Crystal record: Sr2CuNiO3Se (P4/nmm)

This crystal was built from Ca2CuFeO3Se (P4/nmm) by replacing Ca by Sr, then replacing Fe by Ni.

Method
We optimised the atoms and lattice with plane-wave r2SCAN in VASP, keeping the symmetry. We then ran PBEsol+SOC (VASP) on the result. For comparison we relaxed it with PBEsol (VASP).

Computing times, on virtual CPUs of a shared AMD EPYC server
Method | k-points | One run
r2SCAN (VASP) | 8×8×2 | not given
r2SCAN (GPAW) | 8×8×2 | 29 min on 8 CPUs
PBEsol (VASP) | 8×8×2 | not given
PBEsol+SOC (VASP) | 8×8×2 | not given
r2SCAN+rVV10 (VASP) | 8×8×2 | not given
HSE06 (VASP) | 5×5×1 | not given
HSE03 (VASP) | 5×5×1 | not given
PBEsol+DMFT (w2dynamics) | 10×10×2 | not given
One run is the wall time to compute the 16-atom cell from scratch, at fixed geometry with those k-points, plus any analysis of its bands, orbitals and charges, which differs between methods. DMFT's k-points and times are for primitive cells, which can have fewer atoms, and one run covers its bands and all the iterations of its loop.

r2SCAN tends to overstate a metal's moments. The density of states is a broadened average over interpolated bands, and can be 20% or more from the value at the Fermi level itself. The spins were started parallel, and another order may lie lower.

Properties
Property | Method and value
Formation energy (eV/atom) | r2SCAN gives −1.880, PBEsol gives −1.686
Spin moment per atom (μB) | r2SCAN gives 0.15, PBEsol gives 0.14, PBEsol+SOC gives 0.15
Volume per atom (Å³) | r2SCAN gives 15.27, PBEsol gives 14.79
Density of states within 0.4 eV of E_F (states/eV per atom) | r2SCAN gives 0.35, PBEsol gives 0.42, PBEsol+SOC gives 0.44

It has no band gap in r2SCAN, and the states at the Fermi level are mainly O p, Ni d and Cu d. The machine-learned potential MACE-MPA-0 disagrees on the volume per atom, giving 16.39 Å³. Dynamical mean-field theory (PBEsol+DMFT in w2dynamics; U = 8.9 eV and J = 0.93 eV on Ni d; a static U of 8 eV on O p and 3 eV on Se p) describes the paramagnet at 600 K. Such results depend on U and J, and some true Mott insulators stay metals. The paramagnet is a metal whose quasiparticles are damped, so its mass enhancement is rough. It has a mass enhancement of 1.8 and unscreened d moments of up to 1.5 μB.

Stability
At 0 K, the machine-learned potential MACE-MPA-0 finds no imaginary vibration in a supercell of 64 atoms.

Structure
{"space_group": "P4/nmm (No. 129, origin choice 1)", "abc_angstrom": [3.844, 3.844, 16.537], "angles": [90, 90, 90], "sites": [["O", "2c", 0, 0.5, 0.4345], ["O", "4f", 0, 0, 0.2971], ["Sr", "2c", 0.5, 0, 0.2044], ["Sr", "2c", 0.5, 0, 0.4176], ["Ni", "2c", 0, 0.5, 0.3181], ["Cu", "2a", 0, 0, 0], ["Se", "2c", 0, 0.5, 0.0933]]}